Computed properties of Ca2Si2Se3Te3 (Cm)

This crystal was modelled from Ca2Ge2Se3Te3 (Cm; itself made from Bi2Se3 by substitution) by replacing Ge by Si.

GPAW relaxed the cell in PBEsol, with GPAW's PBE PAW data sets, plane waves to 550 eV, Gaussian smearing of 0.1 eV.

Computing times, on virtual CPUs of a shared server
Method | k-points | One run
PBEsol (GPAW) | 6×4×6 | 3.5 min on 8 CPUs
One run is the wall time to compute the 10-atom cell from scratch, at fixed geometry with those k-points, plus any analysis of its bands, orbitals and charges, which differs between methods.

The cell's proportions changed by 33% as it relaxed. A machine-learned potential finds that this structure, once disturbed, distorts and gains at least 49 meV per atom. The density of states is a broadened average over interpolated bands, and can be 20% or more from the value at the Fermi level itself.

The crystal is monoclinic (Cm). Its primitive cell in POSCAR format:
Ca2Si2Se3Te3
1.0
0 4.0592 0
0.6422 0 7.6572
8.6769 -2.0296 1.7602
Ca Si Se Te
2 2 3 3
Direct
0.8877 0.4339 0.7754
0.1444 0.4989 0.2889
0.5795 0.1318 0.159
0.3838 0.9838 0.7676
0.3128 0.2854 0.6257
0.16 0.1201 0.32
0.8304 0.8382 0.6608
0.9903 0.9793 0.9805
0.5125 0.4894 0.025
0.6986 0.7391 0.3972

Property | PBEsol
Formation energy (eV/atom) | −0.608
Volume per atom (Å³) | 26.51
Density of states at E_F (states/eV per atom) | 0.30

It has no band gap in PBEsol, and the states at the Fermi level are mainly Te p and Se p. The machine-learned potential SevenNet-l3i5 has no result, as it relaxes the parent to another structure.